Relaxed structures: NaAgF6

One point defect at a time was put into NaAgF6: F vacancy; Na vacancy. The perfect cell has 32 atoms. Its lattice was held, and the atoms relaxed.

NaAgF6 (R-3), relaxed in r2SCAN (VASP):
{"group": "R-3", "cell": {"a": 5.075, "c": 14.588}, "sites": [["Ag", "3b", 0, 0, 0.5], ["F", "18f", 0.0178, 0.3773, 0.0907], ["Na", "3a", 0, 0, 0]]}

NaAgF6 (R-3), relaxed in PBEsol (GPAW):
{"group": "R-3", "cell": {"a": 5.189, "c": 14.625}, "sites": [["Ag", "3b", 0, 0, 0.5], ["F", "18f", 0.0241, 0.3071, 0.4247], ["Na", "3a", 0, 0, 0]]}

A neutral F vacancy in NaAgF6 (R-3), 32-atom cell, spin-polarized, relaxed in r2SCAN (VASP):
31
Lattice="0 5.8601 4.8628 -5.075 -2.93 4.8628 5.075 -2.93 4.8628" pbc="T T T"
F 1.777 0.046 3.522
F -0.688 1.594 3.517
F -0.996 -1.356 3.558
Na -2.465 1.381 4.955
Na 2.379 1.694 5.01
F 0.817 -1.337 5.885
F -4.303 -1.219 6.114
F 3.263 -3.017 6.183
F -1.715 -2.905 6.249
F -1.606 -0.243 6.202
F 3.443 -0.036 6.151
F -1.615 3.104 6.228
F 1.108 4.387 6.219
F 0.577 1.531 6.377
Ag -0.002 -0.263 7.225
Ag 4.997 0.051 7.238
Ag -2.511 4.401 7.283
Ag -2.458 -4.247 7.367
F 1.553 -0.297 8.321
F -3.595 0.18 8.318
F 1.676 -3.097 8.353
F 4.156 1.321 8.368
F -3.192 3.014 8.39
F -0.935 -4.113 8.487
F 1.922 3.186 8.493
F -0.892 0.656 8.658
Na -0.052 2.69 9.516
F 0.563 -1.509 10.948
F 1.049 1.337 11.008
F -1.605 0.279 11.189
Na 0.006 -0.002 14.55

A neutral F vacancy in NaAgF6 (R-3), 32-atom cell, spin-polarized, relaxed in PBEsol (GPAW):
31
Lattice="0 5.9913 4.8749 -5.1887 -2.9957 4.8749 5.1887 -2.9957 4.8749" pbc="T T T"
F -1.065 -1.422 3.549
F 1.869 0.034 3.538
F -0.676 1.695 3.532
Na -2.527 1.385 4.95
Na 2.371 1.721 5.083
F 0.78 -1.342 5.9
F 3.337 -3.156 6.185
F -4.406 -1.191 6.155
F -1.63 -0.247 6.237
F 3.576 -0.01 6.193
F -1.666 3.168 6.235
F -1.765 -2.996 6.261
F 1.161 4.535 6.267
F 0.559 1.529 6.44
Ag -0.022 -0.268 7.24
Ag -2.562 4.466 7.275
Ag -2.507 -4.322 7.385
F 1.739 -3.228 8.331
F 1.531 -0.364 8.322
F -3.694 0.198 8.343
F 4.292 1.353 8.387
F -3.259 3.09 8.371
F -0.975 -4.212 8.484
F 1.981 3.324 8.515
F -0.891 0.643 8.679
Na -0.051 2.747 9.525
Na 0.026 -5.952 9.719
F 0.579 -1.555 10.998
F 1.128 1.345 11.004
F -1.686 0.333 11.208
Ag -0.061 -2.916 12.146

A neutral Na vacancy in NaAgF6 (R-3), 32-atom cell, spin-polarized, relaxed in r2SCAN (VASP):
{"group": "R-3", "cell": {"a": 10.15, "c": 14.588}, "sites": [["Ag", "3b", 0, 0, 0.5], ["Ag", "9d", 0, 0.5, 0.5], ["F", "18f", 0.0089, 0.6854, 0.9078], ["F", "18f", 0.0111, 0.1902, 0.9103], ["F", "18f", 0.014, 0.1581, 0.576], ["F", "18f", 0.0208, 0.8463, 0.7584], ["Na", "9e", 0, 0.5, 0]]}

A neutral Na vacancy in NaAgF6 (R-3), 32-atom cell, spin-polarized, relaxed in PBEsol (GPAW):
{"group": "R-3", "cell": {"a": 10.377, "c": 14.625}, "sites": [["Ag", "3b", 0, 0, 0.5], ["Ag", "9d", 0, 0.5, 0.5], ["F", "18f", 0.0089, 0.6537, 0.5736], ["F", "18f", 0.0142, 0.1544, 0.5754], ["F", "18f", 0.0154, 0.1943, 0.9097], ["F", "18f", 0.0248, 0.8461, 0.7587], ["Na", "9e", 0, 0.5, 0]]}
